Crystal record: Bi2RuFeO6 (R-3m)

The starting structure is that of BiFeO3 (R-3m), with 1/2 of the Fe replaced by Ru in one ordered arrangement.

VASP relaxed the cell in r2SCAN, with PBE PAW potentials (O, Fe, Ru_pv, Bi_d), a 520 eV cutoff, Gaussian smearing of 0.1 eV. A copy was also relaxed with PBEsol (GPAW).

Computing times, on virtual CPUs of a shared Intel Xeon server
Method | k-points | One run
r2SCAN (VASP) | 7×7×7 | not given
r2SCAN (GPAW) | 7×7×7 | 8.7 min on 8 CPUs
PBEsol (GPAW) | 7×7×7 | 2.6 min on 8 CPUs
rSCAN (VASP) | 7×7×7 | not given
One run is the wall time to compute the 10-atom cell from scratch, at fixed geometry with those k-points, plus any analysis of its bands, orbitals and charges, which differs between methods.

A machine-learned potential finds that this structure, once disturbed, distorts and gains at least 86 meV per atom. r2SCAN often misses the gap of magnetic compounds like this one. The density of states is a broadened average over interpolated bands, and can be 20% or more from the value at the Fermi level itself. The spins were started parallel, and another order may lie lower.

The crystal is trigonal (R-3m). Its primitive cell in JSON:
{"lattice_angstrom": [[2.7916, 1.6117, 4.7758], [-2.7916, 1.6117, 4.7758], [0.0, -3.2235, 4.7758]], "species": ["O", "O", "O", "O", "O", "O", "Fe", "Ru", "Bi", "Bi"], "fractional": [[0.7504, 0.7504, 0.2151], [0.2151, 0.7504, 0.7504], [0.7504, 0.2151, 0.7504], [0.2496, 0.2496, 0.7849], [0.7849, 0.2496, 0.2496], [0.2496, 0.7849, 0.2496], [0.5, 0.5, 0.5], [0.0, 0.0, 0.0], [0.7847, 0.7847, 0.7847], [0.2153, 0.2153, 0.2153]]}

Formation energy (eV/atom): r2SCAN gives −1.199, PBEsol gives −1.031
Spin moment per atom (μB): r2SCAN gives 0.60, PBEsol gives 0.60
Volume per atom (Å³): r2SCAN gives 12.89, PBEsol gives 12.64
Density of states at E_F (states/eV per atom): r2SCAN gives 0.29, PBEsol gives 0.34

It has no band gap in r2SCAN, and the states at the Fermi level are mainly Ru d.

At 0 K, the machine-learned potential MACE-MPA-0 finds it unstable, with imaginary vibration at the zone centre (down to 211i cm⁻¹).